Hexagonal LiICl2 from first principles

LiICl2 was derived from NaICl2 (P63/mmc) by replacing Na by Li.

HSE06: hybrid DFT (VASP), gave the structure
G0W0@r2SCAN: many-body GW (VASP), at the HSE06 geometry
r2SCAN: meta-GGA DFT (VASP), relaxed for itself
r2SCAN+SOC: meta-GGA DFT (VASP), at the HSE06 geometry

Computing times, on virtual CPUs of a shared AMD EPYC server
Method | k-points | One run
HSE06 (VASP) | 4×4×1 | 5.3 min on 1 CPU
r2SCAN (VASP) | 8×8×2 | 3 min on 1 CPU
r2SCAN+SOC (VASP) | 8×8×2 | 16 min on 2 CPUs
HSE12 (VASP) | 4×4×1 | 2.6 min on 2 CPUs
G0W0@r2SCAN (VASP) | 5×5×1 | 15 min on 16 CPUs
evGW@r2SCAN (VASP) | 4×4×1 | 8.2 min on 16 CPUs
G0W0+BSE (VASP) | 9×9×2 | 60 min on 16 CPUs
One run is the wall time to compute the 8-atom cell from scratch, at fixed geometry with those k-points, plus any analysis of its bands, orbitals and charges, which differs between methods. Semilocal runs correct the energies, forces and stresses of HSE06 (VASP) and HSE12 (VASP) for a coarse k-mesh, and a single run's time leaves them out. The time of a method with +BSE in its name includes its semilocal bands and screening, but not the run whose gap it borrows.

The G0W0@r2SCAN gap is rough, as its basis and k-mesh aren't fully converged. The formation energy's elemental references include the I2 molecule. The HSE06 k-mesh is coarse, which can put its gap about 0.05 eV off.

The crystal is hexagonal (P63/mmc). Its primitive cell in POSCAR format:
LiICl2
1.0
4.09 0 0
-2.045 3.542 0
0 0 15.217
Li Cl I
2 4 2
Direct
0 0 0
0 0 0.5
0.3333 0.6667 0.0823
0.6667 0.3333 0.9177
0.6667 0.3333 0.5823
0.3333 0.6667 0.4177
0.3333 0.6667 0.25
0.6667 0.3333 0.75

Li has 6 Cl at 2.67 Å.

Property | HSE06 | G0W0@r2SCAN | r2SCAN | r2SCAN+SOC
Band gap (eV) | 2.10 | 3.52 | 1.04 | 1.01
Formation energy (eV/atom) | −1.008 | n/a | −1.129 | n/a
Volume per atom (Å³) | 27.56 | n/a | 27.05 | n/a
Harmonic-mean electron mass (m_e) | 0.534 | n/a | 0.556 | n/a
Harmonic-mean hole mass (m_e) | 0.96 | n/a | 0.93 | n/a

In HSE06 the gap is direct; the valence edge is mainly I p; the conduction edge is mainly I p and Cl p. evGW@r2SCAN tends to overestimate gaps. The self-consistent evGW@r2SCAN in the program VASP gives a band gap of 4.15 eV. SOGGA11 in the program VASP disagrees on the harmonic-mean hole mass, giving 2.26 m_e. Excitons were added by the Bethe-Salpeter equation (G0W0+BSE, in VASP), on r2SCAN bands moved rigidly to the gap of G0W0@r2SCAN. In tests, such excitons' binding energies lay 10 to 90% above those of published calculations. The ions are held still. In a polar crystal their screening weakens the real binding, at times severalfold if it is well under 1 eV. In G0W0+BSE, the lowest direct exciton's binding energy is 1.04 eV. The binding energy counts from the smallest direct gap, and that exciton is dark or weak.

At 0 K, PBEsol in the program VASP finds it unstable, with imaginary vibration at the zone centre (down to 37i cm⁻¹).